Relaxed structures: SrNiF6

Hydrostatic pressure was applied to SrNiF6. The atoms and the lattice relaxed at each pressure.

SrNiF6 (R-3m), at 4 GPa, relaxed in HSE06 (our DFT code):
{"group": "R-3m", "cell": {"a": 7.013, "c": 6.578}, "sites": [["F", "18h", 0.1027, 0.5514, 0.3276], ["Ni", "3b", 0, 0, 0.5], ["Sr", "3a", 0, 0, 0]]}

SrNiF6 (R-3m), at 4 GPa, relaxed in PBEsol (our DFT code):
{"group": "R-3m", "cell": {"a": 6.974, "c": 6.507}, "sites": [["F", "18h", 0.0999, 0.5499, 0.3315], ["Ni", "3b", 0, 0, 0.5], ["Sr", "3a", 0, 0, 0]]}

SrNiF6 (R-3m), at 4 GPa, relaxed in r2SCAN (our DFT code):
{"group": "R-3m", "cell": {"a": 6.969, "c": 6.543}, "sites": [["F", "18h", 0.1, 0.55, 0.3293], ["Ni", "3b", 0, 0, 0.5], ["Sr", "3a", 0, 0, 0]]}

SrNiF6 (R-3m), at 8 GPa, relaxed in HSE06 (our DFT code):
{"group": "R-3m", "cell": {"a": 6.9, "c": 6.503}, "sites": [["F", "18h", 0.0999, 0.55, 0.3288], ["Ni", "3b", 0, 0, 0.5], ["Sr", "3a", 0, 0, 0]]}

SrNiF6 (R-3m), at 8 GPa, relaxed in PBEsol (our DFT code):
{"group": "R-3m", "cell": {"a": 6.867, "c": 6.436}, "sites": [["F", "18h", 0.0973, 0.5486, 0.3325], ["Ni", "3b", 0, 0, 0.5], ["Sr", "3a", 0, 0, 0]]}

SrNiF6 (R-3m), at 8 GPa, relaxed in r2SCAN (our DFT code):
{"group": "R-3m", "cell": {"a": 6.872, "c": 6.47}, "sites": [["F", "18h", 0.0977, 0.5488, 0.3304], ["Ni", "3b", 0, 0, 0.5], ["Sr", "3a", 0, 0, 0]]}

SrNiF6 (R-3m), at 12 GPa, relaxed in HSE06 (our DFT code):
{"group": "R-3m", "cell": {"a": 6.813, "c": 6.436}, "sites": [["F", "18h", 0.0979, 0.549, 0.3298], ["Ni", "3b", 0, 0, 0.5], ["Sr", "3a", 0, 0, 0]]}

SrNiF6 (R-3m), at 12 GPa, relaxed in PBEsol (our DFT code):
{"group": "R-3m", "cell": {"a": 6.785, "c": 6.373}, "sites": [["F", "18h", 0.0954, 0.5477, 0.3333], ["Ni", "3b", 0, 0, 0.5], ["Sr", "3a", 0, 0, 0]]}

SrNiF6 (R-3m), at 12 GPa, relaxed in r2SCAN (our DFT code):
{"group": "R-3m", "cell": {"a": 6.795, "c": 6.406}, "sites": [["F", "18h", 0.0959, 0.548, 0.3312], ["Ni", "3b", 0, 0, 0.5], ["Sr", "3a", 0, 0, 0]]}

SrNiF6 (R-3m), at 16 GPa, relaxed in HSE06 (our DFT code):
{"group": "R-3m", "cell": {"a": 6.743, "c": 6.377}, "sites": [["F", "18h", 0.0963, 0.5482, 0.3306], ["Ni", "3b", 0, 0, 0.5], ["Sr", "3a", 0, 0, 0]]}

SrNiF6 (R-3m), at 16 GPa, relaxed in PBEsol (our DFT code):
{"group": "R-3m", "cell": {"a": 6.717, "c": 6.318}, "sites": [["F", "18h", 0.0939, 0.5469, 0.334], ["Ni", "3b", 0, 0, 0.5], ["Sr", "3a", 0, 0, 0]]}

SrNiF6 (R-3m), at 16 GPa, relaxed in r2SCAN (our DFT code):
{"group": "R-3m", "cell": {"a": 6.73, "c": 6.349}, "sites": [["F", "18h", 0.0945, 0.5473, 0.332], ["Ni", "3b", 0, 0, 0.5], ["Sr", "3a", 0, 0, 0]]}

SrNiF6 (R-3m), at 16 GPa, relaxed in LDA (GPAW):
{"group": "R-3m", "cell": {"a": 6.627, "c": 6.241}, "sites": [["F", "18h", 0.0926, 0.5463, 0.3347], ["Ni", "3b", 0, 0, 0.5], ["Sr", "3a", 0, 0, 0]]}
